Relaxed structures: YGaN2

In YGaN2, every Ga atom was replaced by Al or In. Each began in the structure of YGaN2, and the atoms and the lattice relaxed within its symmetry.

YGaN2 (I-42d), relaxed in r2SCAN (VASP):
{"group": "I-42d", "cell": {"a": 5.459, "c": 7.138}, "sites": [["Ga", "4a", 0, 0, 0], ["N", "8d", 0.2015, 0.25, 0.125], ["Y", "4b", 0, 0, 0.5]]}

YAlN2 (I-42d), relaxed in r2SCAN (VASP):
{"group": "I-42d", "cell": {"a": 5.372, "c": 7.06}, "sites": [["Al", "4a", 0, 0, 0], ["N", "8d", 0.1903, 0.25, 0.125], ["Y", "4b", 0, 0, 0.5]]}

YAlN2 (I-42d), relaxed in PBEsol (Quantum ESPRESSO):
{"group": "I-42d", "cell": {"a": 5.383, "c": 6.919}, "sites": [["Al", "4a", 0, 0, 0], ["N", "8d", 0.1933, 0.25, 0.125], ["Y", "4b", 0, 0, 0.5]]}

YInN2 (I-42d), relaxed in PBEsol (Quantum ESPRESSO):
{"group": "I-42d", "cell": {"a": 5.091, "c": 10.285}, "sites": [["In", "4a", 0, 0, 0], ["N", "8d", 0.2397, 0.25, 0.125], ["Y", "4b", 0, 0, 0.5]]}

YInN2 (I-42d), relaxed in LDA (GPAW):
{"group": "I-42d", "cell": {"a": 5.028, "c": 10.169}, "sites": [["In", "4a", 0, 0, 0], ["N", "8d", 0.2384, 0.25, 0.125], ["Y", "4b", 0, 0, 0.5]]}

YInN2 (I-42d), held on the lattice of YGaN2, relaxed in r2SCAN (VASP):
{"group": "I-42d", "cell": {"a": 5.459, "c": 7.138}, "sites": [["In", "4a", 0, 0, 0], ["N", "8d", 0.2347, 0.25, 0.125], ["Y", "4b", 0, 0, 0.5]]}

YInN2 (I-42d), held on the lattice of YGaN2, relaxed in PBEsol (Quantum ESPRESSO):
{"group": "I-42d", "cell": {"a": 5.46, "c": 6.985}, "sites": [["In", "4a", 0, 0, 0], ["N", "8d", 0.2355, 0.25, 0.125], ["Y", "4b", 0, 0, 0.5]]}
